Relaxed structures: Pb5SnS5Se

In Pb5SnS5Se, every Pb atom was replaced by Mg, Zn, Ge or Cd. Each began in the structure of Pb5SnS5Se, and the atoms and the lattice relaxed within its symmetry.

Pb5SnS5Se (Pm), relaxed in PBEsol (GPAW):
{"group": "Pm", "cell": {"a": 7.233, "b": 4.173, "c": 10.224, "beta": 90.03}, "sites": [["Pb", "1a", 0.338, 0, 0.3318], ["Pb", "1a", 0.6595, 0, 0.669], ["Pb", "1a", 0.9994, 0, 0.0004], ["Pb", "1b", 0.4974, 0.5, 0.999], ["Pb", "1b", 0.8267, 0.5, 0.3314], ["S", "1a", 0.328, 0, 0.832], ["S", "1a", 0.6665, 0, 0.1616], ["S", "1b", 0.1707, 0.5, 0.1651], ["S", "1b", 0.5, 0.5, 0.5007], ["S", "1b", 0.8425, 0.5, 0.8293], ["Se", "1a", 0.0043, 0, 0.5042], ["Sn", "1b", 0.167, 0.5, 0.6756]]}

Cd5SnS5Se (Pm), held on the lattice of Pb5SnS5Se, relaxed in PBEsol (GPAW):
{"group": "Pm", "cell": {"a": 7.234, "b": 4.173, "c": 10.22, "beta": 90.04}, "sites": [["Cd", "1a", 0.4412, 0, 0.2262], ["Cd", "1a", 0.5168, 0, 0.5973], ["Cd", "1a", 0.9854, 0, 0.0334], ["Cd", "1b", 0.5113, 0.5, 0.9206], ["Cd", "1b", 0.7909, 0.5, 0.3875], ["S", "1a", 0.3675, 0, 0.8173], ["S", "1a", 0.7938, 0, 0.2401], ["S", "1b", 0.2985, 0.5, 0.1208], ["S", "1b", 0.4497, 0.5, 0.459], ["S", "1b", 0.8688, 0.5, 0.9138], ["Se", "1a", 0.8895, 0, 0.5801], ["Sn", "1b", 0.0866, 0.5, 0.7039]]}
